Cubic CaSrCrSnO6 from first principles

CaSrCrSnO6 was modelled from BaSrCrSnO6 (F-43m) by replacing Ba by Ca.

VASP relaxed the cell in r2SCAN, with PBE PAW potentials (O, Ca_sv, Cr, Sr_sv, Sn_d), a 520 eV cutoff, Gaussian smearing of 0.1 eV. A copy was also relaxed with the machine-learned potential MACE-MPA-0 and GAM (VASP).

Computing times, on virtual CPUs of a shared AMD EPYC server
Method | k-points | One run
r2SCAN (VASP) | 6×6×6 | not given
r2SCAN (GPAW) | 6×6×6 | 4 min on 8 CPUs
GAM (VASP) | 6×6×6 | not given
MACE-MPA-0 | n/a | under 1 s on 1 CPU
PBEsol+DMFT (w2dynamics) | 12×12×12 | not given
One run is the wall time to compute the 10-atom cell from scratch, at fixed geometry with those k-points, plus any analysis of its bands, orbitals and charges, which differs between methods. DMFT's k-points and times are for primitive cells, which can have fewer atoms, and one run covers its bands and all the iterations of its loop.

A machine-learned potential finds that this structure, once disturbed, distorts and gains at least 56 meV per atom. r2SCAN often misses the gap of magnetic compounds like this one. GAM is a nonseparable gradient functional of the Minnesota family, made for molecules, including those with transition metals. The density of states is a broadened average over interpolated bands, and can be 20% or more from the value at the Fermi level itself. Bulk CaSrCrSnO6 was computed with parallel spins. At its relaxed geometry under PBEsol, one antiparallel start ends about 90 meV per magnetic atom higher, and no other order was tried.

data_CaSrCrSnO6
_symmetry_space_group_name_H-M 'F-43m'
_symmetry_Int_Tables_number 216
_cell_length_a 7.846
_cell_length_b 7.846
_cell_length_c 7.846
_cell_angle_alpha 90
_cell_angle_beta 90
_cell_angle_gamma 90
loop_
_atom_site_label
_atom_site_fract_x
_atom_site_fract_y
_atom_site_fract_z
O1 0.0075 0.25 0.25
Cr1 0.25 0.25 0.25
Sr1 0 0 0.5
Sn1 0.25 0.25 0.75
Ca1 0 0 0

At 0 K, MACE-MPA-0 finds it unstable, with imaginary vibration at the zone centre (down to 200i cm⁻¹).

Method | Formation energy (eV/atom) | Spin moment per atom (μB) | Volume per atom (Å³) | Density of states at E_F (states/eV per atom)
r2SCAN | −2.497 | 0.20 | 12.08 | 0.42
MACE-MPA-0 | n/a | n/a | 12.54 | n/a
GAM | −1.878 | 0.20 | 12.62 | 0.44

It has no band gap in r2SCAN, and the states at the Fermi level are mainly Cr d and O p. The hybrid HSE06 in the program VASP has no result, as it failed a test of convergence. Dynamical mean-field theory (PBEsol+DMFT in w2dynamics; U = 5.7 eV and J = 0.7 eV on Cr d; a static U of 8 eV on O p) describes the paramagnet at 600 K. Such results depend on U and J, and a gap is typically 0.6 eV off. The paramagnet is an insulator, whose states are 71% Cr d just below the gap and 79% just above. It has a gap of about 0.4 eV and unscreened d moments of up to 2.0 μB.